Relaxed structures: Li2ScBiS4

Films of Li2ScBiS4 with (010) faces were cut to different thicknesses. Each has the bulk's composition, and bare surfaces. Indices refer to the conventional cell of the ordered crystal (C2/m). The in-plane lattice was held at the bulk's, and all atoms relaxed.

Li2ScBiS4 (C2/m), relaxed in PBE (GPAW):
{"group": "C2/m", "cell": {"a": 12.512, "b": 3.814, "c": 6.797, "beta": 98.86}, "sites": [["Bi", "2c", 0, 0, 0.5], ["Li", "4i", 0.2472, 0, 0.2255], ["S", "4i", 0.1204, 0, 0.8827], ["S", "4i", 0.1271, 0.5, 0.3439], ["Sc", "2b", 0, 0.5, 0]]}

The (010) surface of Li2ScBiS4 (C2/m), 3.8 Å film, relaxed in PBE (GPAW):
16
Lattice="6.7967 0.0085 0 -1.9427 12.3602 0 0 0 14.9084" pbc="T T F"
S 0.115 4.534 6.259
S 4.739 7.835 6.259
S 2.053 1.305 6.587
Bi 2.427 6.184 6.571
S 2.801 11.064 6.587
Li 4.918 3.221 7.043
Li -0.064 9.148 7.043
Sc 0 0 7.286
Sc -0.971 6.18 7.622
Li 0.907 2.968 7.865
Li 3.947 9.401 7.865
Bi 3.398 0.004 8.338
S 3.772 4.884 8.322
S 1.082 7.485 8.322
S 5.71 1.655 8.649
S -0.856 10.714 8.649

The (010) surface of Li2ScBiS4 (C2/m), 5.7 Å film, relaxed in PBE (GPAW):
24
Lattice="6.7967 0.0085 0 -1.9427 12.3602 0 0 0 16.8167" pbc="T T F"
S 1.949 1.361 6.369
S 2.905 11.008 6.369
Bi 2.427 6.184 6.521
S 0.157 4.755 6.596
S 4.697 7.614 6.596
Sc 0 0 6.763
Li 5.132 3.294 6.807
Li -0.278 9.075 6.807
Bi 3.398 0.004 8.408
S 5.703 1.582 8.408
Li 1.195 2.924 8.408
S 3.58 4.625 8.408
Sc -0.971 6.18 8.408
S 1.274 7.743 8.408
Li 3.659 9.444 8.408
S -0.849 10.787 8.408
Li 5.132 3.294 10.009
Li -0.278 9.075 10.009
Sc 0 0 10.054
S 0.157 4.755 10.221
S 4.697 7.614 10.221
Bi 2.427 6.184 10.296
S 1.949 1.361 10.448
S 2.905 11.008 10.448

The (010) surface of Li2ScBiS4 (C2/m), 7.6 Å film, relaxed in PBE (GPAW):
32
Lattice="6.7967 0.0085 0 -1.9427 12.3602 0 0 0 18.7251" pbc="T T F"
S 1.954 1.319 6.382
S 0.11 4.645 6.373
Bi 2.427 6.184 6.377
S 4.744 7.723 6.373
S 2.9 11.049 6.382
Li 5.124 3.216 6.968
Li -0.27 9.153 6.968
Sc 0 0 7.116
Li 1.257 3.177 7.924
Li 3.597 9.192 7.924
Sc -0.971 6.18 7.965
Bi 3.398 0.004 8.138
S 3.619 4.669 8.099
S 1.235 7.699 8.099
S 5.731 1.55 8.65
S -0.877 10.819 8.65
S 0.094 4.639 10.075
S 4.76 7.73 10.075
S 2.206 1.519 10.626
Bi 2.427 6.184 10.587
S 2.648 10.849 10.626
Sc 0 0 10.76
Li 4.568 3.012 10.801
Li 0.286 9.357 10.801
Sc -0.971 6.18 11.609
Li 0.701 2.973 11.758
Li 4.153 9.396 11.758
Bi 3.398 0.004 12.348
S 3.871 4.869 12.343
S 0.983 7.499 12.343
S 5.716 1.543 12.352
S -0.862 10.825 12.352

The (010) surface of Li2ScBiS4 (C2/m), 9.5 Å film, relaxed in PBE (GPAW):
40
Lattice="6.7967 0.0085 0 -1.9427 12.3602 0 0 0 20.6335" pbc="T T F"
S 1.945 1.33 6.269
S 2.909 11.039 6.269
Bi 2.427 6.184 6.505
S 0.157 4.684 6.645
S 4.697 7.684 6.645
Sc 0 0 6.862
Li 5.122 3.282 6.899
Li -0.268 9.086 6.899
Bi 3.398 0.004 8.142
Li 1.207 2.95 8.181
Li 3.647 9.419 8.181
S 3.601 4.626 8.27
Sc -0.971 6.18 8.336
S 1.253 7.743 8.27
S 5.729 1.549 8.47
S -0.875 10.819 8.47
Sc 0 0 10.317
S 2.066 1.534 10.317
Li 4.796 2.999 10.317
S 0.025 4.749 10.317
Bi 2.427 6.184 10.317
S 4.829 7.62 10.317
Li 0.058 9.37 10.317
S 2.788 10.834 10.317
S 5.729 1.549 12.163
S -0.875 10.819 12.163
Sc -0.971 6.18 12.297
S 3.601 4.626 12.364
S 1.253 7.743 12.364
Bi 3.398 0.004 12.492
Li 1.207 2.95 12.452
Li 3.647 9.419 12.452
Li 5.122 3.282 13.735
Li -0.268 9.086 13.735
Sc 0 0 13.771
S 0.157 4.684 13.988
S 4.697 7.684 13.988
Bi 2.427 6.184 14.129
S 1.945 1.33 14.365
S 2.909 11.039 14.365
